Computed properties of Au7Cu (I4/mmm)

This crystal was built from Ag7Cu (I4/mmm) by replacing Ag by Au.

How was it computed?
PBEsol: plane-wave DFT, gave the structure
SevenNet-l3i5: machine-learned potential, relaxed for itself
r2SCAN: meta-GGA DFT, relaxed for itself

Computing times, on virtual CPUs of a shared AMD EPYC server
Method | k-points | One run
PBEsol | 9×9×9 | 46 s on 1 CPU
r2SCAN | 9×9×9 | 44 s on 1 CPU
SevenNet-l3i5 | n/a | under 1 s on 1 CPU
One run is the wall time to compute the 8-atom cell from scratch, at fixed geometry with those k-points, plus any analysis of its bands, orbitals and charges, which differs between methods.

The density of states is a broadened average over interpolated bands, and can be 20% or more from the value at the Fermi level itself.

Where are the atoms?
The crystal is tetragonal (I4/mmm). Its primitive cell in fractional coordinates:
a, b, c = 4.03, 4.03, 8.553 Å; α, β, γ = 103.63°, 76.37°, 90°
Cu 0 0 0
Au 0.5 0.5 0
Au 0.251 0.749 0.4979
Au 0.749 0.251 0.5021
Au 0.6204 0.8796 0.7592
Au 0.3796 0.1204 0.2408
Au 0.1204 0.3796 0.7592
Au 0.8796 0.6204 0.2408

What does the calculation predict?
Formation energy (eV/atom): PBEsol gives −0.010, SevenNet-l3i5 gives −0.009, r2SCAN gives −0.012
Volume per atom (Å³): PBEsol gives 16.38, SevenNet-l3i5 gives 17.42, r2SCAN gives 16.86
Bulk modulus (GPa): PBEsol gives 174, SevenNet-l3i5 gives 137, r2SCAN gives 153
Density of states at E_F (states/eV per atom): PBEsol gives 0.26, r2SCAN gives 0.25
Shear modulus (GPa): PBEsol gives 27, SevenNet-l3i5 gives 15, r2SCAN gives 21

It has no band gap in PBEsol, and the states at the Fermi level are mainly Au s and Au d. With 12×12×12 k-points in place of 9×9×9, PBEsol gives a density of states at E_F of 0.30 states/eV per atom.

What is known of its stability?
At 0 K, PBEsol finds no imaginary vibration at the zone centre.